Relaxed structures: MgZnO2

Biaxial strain was applied to MgZnO2 in the (0001) plane. Positive strain is tensile. Indices refer to the conventional cell of the ordered crystal (R-3m). On the cubic axes of the simpler crystal in which Mg and Zn aren't told apart, (0001) is of the type {111}. The atoms and the rest of the lattice relaxed, so that the only stress is the imposed one.

MgZnO2 (R-3m), -2.4% biaxial strain in the (0001) plane, relaxed in PBEsol (VASP):
{"group": "R-3m", "cell": {"a": 2.935, "c": 14.84}, "sites": [["Mg", "3a", 0, 0, 0], ["O", "6c", 0, 0, 0.2527], ["Zn", "3b", 0, 0, 0.5]]}

MgZnO2 (R-3m), -1.2% biaxial strain in the (0001) plane, relaxed in PBEsol (VASP):
{"group": "R-3m", "cell": {"a": 2.971, "c": 14.73}, "sites": [["Mg", "3a", 0, 0, 0], ["O", "6c", 0, 0, 0.2525], ["Zn", "3b", 0, 0, 0.5]]}

MgZnO2 (R-3m), +1.2% biaxial strain in the (0001) plane, relaxed in PBEsol (VASP):
{"group": "R-3m", "cell": {"a": 3.043, "c": 14.511}, "sites": [["Mg", "3a", 0, 0, 0], ["O", "6c", 0, 0, 0.2522], ["Zn", "3b", 0, 0, 0.5]]}
